Relaxed structures: Na3Li3Cl4I2

Films of Na3Li3Cl4I2 with (110) faces were cut to different thicknesses. Each has the bulk's composition, and bare surfaces. Indices refer to the conventional cell of the ordered crystal (P2/m). On the hexagonal axes of the simpler crystal in which Li and Na aren't told apart, (110) is of the type {10-10}. The in-plane lattice was held at the bulk's, and all atoms relaxed.

The (110) surface of Na3Li3Cl4I2 (P2/m), 3.5 Å film, relaxed in PBEsol (GPAW):
12
Lattice="9.6916 0.0001 0 -0.0468 8.0005 0 0 0 15.4591" pbc="T T F"
Cl 3.799 0.087 6.306
Cl 3.848 3.794 6.468
Li 1.654 0.048 6.78
Na 7.567 0.037 7.227
Li 4.822 2.005 7.73
I 9.668 2.005 7.73
Na 4.799 6.005 7.73
I 9.645 6.005 7.73
Na 2.078 3.972 8.232
Li 7.99 3.962 8.679
Cl 5.797 0.216 8.991
Cl 5.846 3.923 9.153

The (110) surface of Na3Li3Cl4I2 (P2/m), 6.9 Å film, relaxed in PBEsol (GPAW):
24
Lattice="9.6916 0.0001 0 -0.0468 8.0005 0 0 0 18.9208" pbc="T T F"
I 8.136 5.902 6.096
Na 8.044 0.811 6.634
Na 2.754 5.03 6.665
I 0.933 2.293 6.859
Cl 3.878 7.514 6.875
Cl 4.686 3.776 7.896
Li 4.501 1.493 8.037
Li 9.381 4.493 8.023
Li 2.014 7.993 8.23
Na 5.978 6.075 8.429
Cl 6.616 0.794 8.903
Cl 1.457 5.805 8.936
Cl 3.029 1.22 10.018
Cl 8.141 4.209 9.985
Na 3.62 3.939 10.491
Li 7.584 2.021 10.691
Li 5.144 0.52 10.884
Li 0.217 5.521 10.898
Cl 4.912 6.238 11.025
Cl 5.72 2.5 12.046
I 8.665 7.721 12.062
Na 1.601 1.202 12.286
Na 6.844 4.984 12.256
I 1.462 4.112 12.824

The (110) surface of Na3Li3Cl4I2 (P2/m), 10.4 Å film, relaxed in PBEsol (GPAW):
36
Lattice="9.6916 0.0001 0 -0.0468 8.0005 0 0 0 22.3825" pbc="T T F"
Na 6.974 0.297 6.695
Cl 3.591 4.015 6.746
Cl 4.09 0.313 6.821
I 8.95 6.013 6.882
I 9.655 1.758 7.386
Li 7.97 3.711 7.35
Na 4.802 5.984 7.88
Li 4.451 2.318 7.998
Na 1.618 4.2 8.48
Li 2.373 0.215 8.702
Cl 6.374 3.688 8.989
Cl 6.331 0.065 9.3
Na 7.837 6.009 9.915
Cl 3.142 6.186 9.996
Cl 3.289 1.997 10.057
Li 7.778 1.818 10.241
Li 4.822 0.009 11.191
I 9.668 0.009 11.191
Na 4.799 4.009 11.191
I 9.645 4.009 11.191
Li 1.82 6.2 12.142
Cl 6.309 6.022 12.326
Cl 6.455 1.832 12.386
Na 1.761 2.009 12.468
Cl 3.267 7.954 13.082
Cl 3.224 4.331 13.393
Li 7.225 7.803 13.681
Na 7.98 3.819 13.902
Li 5.147 5.701 14.385
Na 4.796 2.035 14.503
Li 1.628 4.307 15.032
I 9.634 6.26 14.996
I 0.647 2.005 15.501
Cl 6.007 4.004 15.636
Cl 5.508 7.706 15.561
Na 2.624 7.722 15.688
